Relaxed structures: Ga3Al2As2Sb3

In Ga3Al2As2Sb3, every As atom was replaced by N or P. Each began in the structure of Ga3Al2As2Sb3, and the atoms and the lattice relaxed within its symmetry.

Ga3Al2As2Sb3 (R3m), relaxed in HSE06 (our DFT code):
{"group": "R3m", "cell": {"a": 4.213, "c": 51.63}, "sites": [["Al", "3a", 0, 0, 0.0046], ["Al", "3a", 0, 0, 0.4001], ["As", "3a", 0, 0, 0.3522], ["As", "3a", 0, 0, 0.7477], ["Ga", "3a", 0, 0, 0.1984], ["Ga", "3a", 0, 0, 0.6012], ["Ga", "3a", 0, 0, 0.7955], ["Sb", "3a", 0, 0, 0.1472], ["Sb", "3a", 0, 0, 0.55], ["Sb", "3a", 0, 0, 0.9529]]}

Ga3Al2As2Sb3 (R3m), relaxed in PBEsol (our DFT code):
{"group": "R3m", "cell": {"a": 4.201, "c": 51.403}, "sites": [["Al", "3a", 0, 0, 0.0046], ["Al", "3a", 0, 0, 0.4002], ["As", "3a", 0, 0, 0.3522], ["As", "3a", 0, 0, 0.7477], ["Ga", "3a", 0, 0, 0.1984], ["Ga", "3a", 0, 0, 0.6012], ["Ga", "3a", 0, 0, 0.7956], ["Sb", "3a", 0, 0, 0.1472], ["Sb", "3a", 0, 0, 0.55], ["Sb", "3a", 0, 0, 0.9528]]}

Ga3Al2As2Sb3 (R3m), relaxed in r2SCAN (our DFT code):
{"group": "R3m", "cell": {"a": 4.21, "c": 51.564}, "sites": [["Al", "3a", 0, 0, 0.0046], ["Al", "3a", 0, 0, 0.4002], ["As", "3a", 0, 0, 0.3523], ["As", "3a", 0, 0, 0.7477], ["Ga", "3a", 0, 0, 0.1984], ["Ga", "3a", 0, 0, 0.6012], ["Ga", "3a", 0, 0, 0.7956], ["Sb", "3a", 0, 0, 0.1472], ["Sb", "3a", 0, 0, 0.55], ["Sb", "3a", 0, 0, 0.9528]]}

Ga3Al2As2Sb3 (R3m), relaxed in LDA (VASP):
{"group": "R3m", "cell": {"a": 4.172, "c": 51.043}, "sites": [["Al", "3a", 0, 0, 0.5997], ["Al", "3a", 0, 0, 0.9954], ["As", "3a", 0, 0, 0.2521], ["As", "3a", 0, 0, 0.6478], ["Ga", "3a", 0, 0, 0.2043], ["Ga", "3a", 0, 0, 0.3989], ["Ga", "3a", 0, 0, 0.8016], ["Sb", "3a", 0, 0, 0.0474], ["Sb", "3a", 0, 0, 0.4501], ["Sb", "3a", 0, 0, 0.8527]]}

Ga3Al2As2Sb3 (R3m), relaxed in r2SCAN+D3(BJ) (our DFT code):
{"group": "R3m", "cell": {"a": 4.189, "c": 51.308}, "sites": [["Al", "3a", 0, 0, 0.0047], ["Al", "3a", 0, 0, 0.4002], ["As", "3a", 0, 0, 0.3523], ["As", "3a", 0, 0, 0.7477], ["Ga", "3a", 0, 0, 0.1984], ["Ga", "3a", 0, 0, 0.6012], ["Ga", "3a", 0, 0, 0.7955], ["Sb", "3a", 0, 0, 0.1472], ["Sb", "3a", 0, 0, 0.55], ["Sb", "3a", 0, 0, 0.9529]]}

Ga3Al2As2Sb3 (R3m), relaxed in SCAN+rVV10 (VASP):
{"group": "R3m", "cell": {"a": 4.193, "c": 51.362}, "sites": [["Al", "3a", 0, 0, 0.5997], ["Al", "3a", 0, 0, 0.9954], ["As", "3a", 0, 0, 0.2523], ["As", "3a", 0, 0, 0.6478], ["Ga", "3a", 0, 0, 0.2044], ["Ga", "3a", 0, 0, 0.3989], ["Ga", "3a", 0, 0, 0.8014], ["Sb", "3a", 0, 0, 0.0473], ["Sb", "3a", 0, 0, 0.45], ["Sb", "3a", 0, 0, 0.8527]]}

Ga3Al2As2Sb3 (R3m), relaxed in optB88-vdW (SIESTA):
{"group": "R3m", "cell": {"a": 4.281, "c": 52.464}, "sites": [["Al", "3a", 0, 0, 0.5999], ["Al", "3a", 0, 0, 0.9953], ["As", "3a", 0, 0, 0.2525], ["As", "3a", 0, 0, 0.6478], ["Ga", "3a", 0, 0, 0.2045], ["Ga", "3a", 0, 0, 0.3987], ["Ga", "3a", 0, 0, 0.8016], ["Sb", "3a", 0, 0, 0.047], ["Sb", "3a", 0, 0, 0.4499], ["Sb", "3a", 0, 0, 0.8528]]}

Ga3Al2P2Sb3 (R3m), relaxed in HSE06 (our DFT code):
{"group": "R3m", "cell": {"a": 4.151, "c": 50.951}, "sites": [["Al", "3a", 0, 0, 0.0067], ["Al", "3a", 0, 0, 0.4], ["Ga", "3a", 0, 0, 0.1977], ["Ga", "3a", 0, 0, 0.6019], ["Ga", "3a", 0, 0, 0.7933], ["P", "3a", 0, 0, 0.3533], ["P", "3a", 0, 0, 0.7466], ["Sb", "3a", 0, 0, 0.1459], ["Sb", "3a", 0, 0, 0.5501], ["Sb", "3a", 0, 0, 0.9544]]}

Ga3Al2P2Sb3 (R3m), relaxed in PBEsol (our DFT code):
{"group": "R3m", "cell": {"a": 4.139, "c": 50.729}, "sites": [["Al", "3a", 0, 0, 0.0068], ["Al", "3a", 0, 0, 0.4002], ["Ga", "3a", 0, 0, 0.1976], ["Ga", "3a", 0, 0, 0.6018], ["Ga", "3a", 0, 0, 0.7933], ["P", "3a", 0, 0, 0.3533], ["P", "3a", 0, 0, 0.7466], ["Sb", "3a", 0, 0, 0.1459], ["Sb", "3a", 0, 0, 0.5501], ["Sb", "3a", 0, 0, 0.9544]]}

Ga3Al2P2Sb3 (R3m), relaxed in LDA (VASP):
{"group": "R3m", "cell": {"a": 4.111, "c": 50.382}, "sites": [["Al", "3a", 0, 0, 0.5997], ["Al", "3a", 0, 0, 0.9932], ["Ga", "3a", 0, 0, 0.2066], ["Ga", "3a", 0, 0, 0.3983], ["Ga", "3a", 0, 0, 0.8024], ["P", "3a", 0, 0, 0.2532], ["P", "3a", 0, 0, 0.6467], ["Sb", "3a", 0, 0, 0.0458], ["Sb", "3a", 0, 0, 0.45], ["Sb", "3a", 0, 0, 0.8541]]}

Ga3Al2P2Sb3 (R3m), relaxed in r2SCAN+D3(BJ) (our DFT code):
{"group": "R3m", "cell": {"a": 4.129, "c": 50.665}, "sites": [["Al", "3a", 0, 0, 0.5999], ["Al", "3a", 0, 0, 0.9933], ["Ga", "3a", 0, 0, 0.2067], ["Ga", "3a", 0, 0, 0.3982], ["Ga", "3a", 0, 0, 0.8023], ["P", "3a", 0, 0, 0.2533], ["P", "3a", 0, 0, 0.6467], ["Sb", "3a", 0, 0, 0.0457], ["Sb", "3a", 0, 0, 0.4499], ["Sb", "3a", 0, 0, 0.8541]]}

Ga3Al2P2Sb3 (R3m), relaxed in SCAN+rVV10 (VASP):
{"group": "R3m", "cell": {"a": 4.131, "c": 50.754}, "sites": [["Al", "3a", 0, 0, 0.0069], ["Al", "3a", 0, 0, 0.4003], ["Ga", "3a", 0, 0, 0.1975], ["Ga", "3a", 0, 0, 0.6018], ["Ga", "3a", 0, 0, 0.7932], ["P", "3a", 0, 0, 0.3535], ["P", "3a", 0, 0, 0.7466], ["Sb", "3a", 0, 0, 0.1459], ["Sb", "3a", 0, 0, 0.5501], ["Sb", "3a", 0, 0, 0.9544]]}

Ga3Al2P2Sb3 (R3m), relaxed in optB88-vdW (SIESTA):
{"group": "R3m", "cell": {"a": 4.214, "c": 51.73}, "sites": [["Al", "3a", 0, 0, 0.0068], ["Al", "3a", 0, 0, 0.4], ["Ga", "3a", 0, 0, 0.1976], ["Ga", "3a", 0, 0, 0.602], ["Ga", "3a", 0, 0, 0.7932], ["P", "3a", 0, 0, 0.3534], ["P", "3a", 0, 0, 0.7464], ["Sb", "3a", 0, 0, 0.1458], ["Sb", "3a", 0, 0, 0.5501], ["Sb", "3a", 0, 0, 0.9546]]}

Ga3Al2P2Sb3 (R3m), held on the lattice of Ga3Al2As2Sb3, relaxed in HSE06 (our DFT code):
{"group": "R3m", "cell": {"a": 4.213, "c": 51.63}, "sites": [["Al", "3a", 0, 0, 0.6], ["Al", "3a", 0, 0, 0.9934], ["Ga", "3a", 0, 0, 0.2066], ["Ga", "3a", 0, 0, 0.3981], ["Ga", "3a", 0, 0, 0.8023], ["P", "3a", 0, 0, 0.2532], ["P", "3a", 0, 0, 0.6466], ["Sb", "3a", 0, 0, 0.0457], ["Sb", "3a", 0, 0, 0.45], ["Sb", "3a", 0, 0, 0.8542]]}

Ga3Al2P2Sb3 (R3m), held on the lattice of Ga3Al2As2Sb3, relaxed in PBEsol (our DFT code):
{"group": "R3m", "cell": {"a": 4.201, "c": 51.403}, "sites": [["Al", "3a", 0, 0, 0.0067], ["Al", "3a", 0, 0, 0.4001], ["Ga", "3a", 0, 0, 0.1977], ["Ga", "3a", 0, 0, 0.6019], ["Ga", "3a", 0, 0, 0.7934], ["P", "3a", 0, 0, 0.3534], ["P", "3a", 0, 0, 0.7468], ["Sb", "3a", 0, 0, 0.1458], ["Sb", "3a", 0, 0, 0.55], ["Sb", "3a", 0, 0, 0.9542]]}

Ga3Al2P2Sb3 (R3m), held on the lattice of Ga3Al2As2Sb3, relaxed in r2SCAN (our DFT code):
{"group": "R3m", "cell": {"a": 4.21, "c": 51.564}, "sites": [["Al", "3a", 0, 0, 0.5999], ["Al", "3a", 0, 0, 0.9934], ["Ga", "3a", 0, 0, 0.2065], ["Ga", "3a", 0, 0, 0.3982], ["Ga", "3a", 0, 0, 0.8023], ["P", "3a", 0, 0, 0.2531], ["P", "3a", 0, 0, 0.6465], ["Sb", "3a", 0, 0, 0.0459], ["Sb", "3a", 0, 0, 0.4501], ["Sb", "3a", 0, 0, 0.8542]]}

Ga3Al2P2Sb3 (R3m), held on the lattice of Ga3Al2As2Sb3, relaxed in SCAN+rVV10 (VASP):
{"group": "R3m", "cell": {"a": 4.194, "c": 51.355}, "sites": [["Al", "3a", 0, 0, 0.5998], ["Al", "3a", 0, 0, 0.9932], ["Ga", "3a", 0, 0, 0.2067], ["Ga", "3a", 0, 0, 0.398], ["Ga", "3a", 0, 0, 0.8025], ["P", "3a", 0, 0, 0.2533], ["P", "3a", 0, 0, 0.6464], ["Sb", "3a", 0, 0, 0.0458], ["Sb", "3a", 0, 0, 0.45], ["Sb", "3a", 0, 0, 0.8543]]}

Ga3Al2P2Sb3 (R3m), held on the lattice of Ga3Al2As2Sb3, relaxed in optB88-vdW (SIESTA):
{"group": "R3m", "cell": {"a": 4.281, "c": 52.465}, "sites": [["Al", "3a", 0, 0, 0.0068], ["Al", "3a", 0, 0, 0.3999], ["Ga", "3a", 0, 0, 0.1977], ["Ga", "3a", 0, 0, 0.6021], ["Ga", "3a", 0, 0, 0.7932], ["P", "3a", 0, 0, 0.3535], ["P", "3a", 0, 0, 0.7465], ["Sb", "3a", 0, 0, 0.1457], ["Sb", "3a", 0, 0, 0.5501], ["Sb", "3a", 0, 0, 0.9545]]}
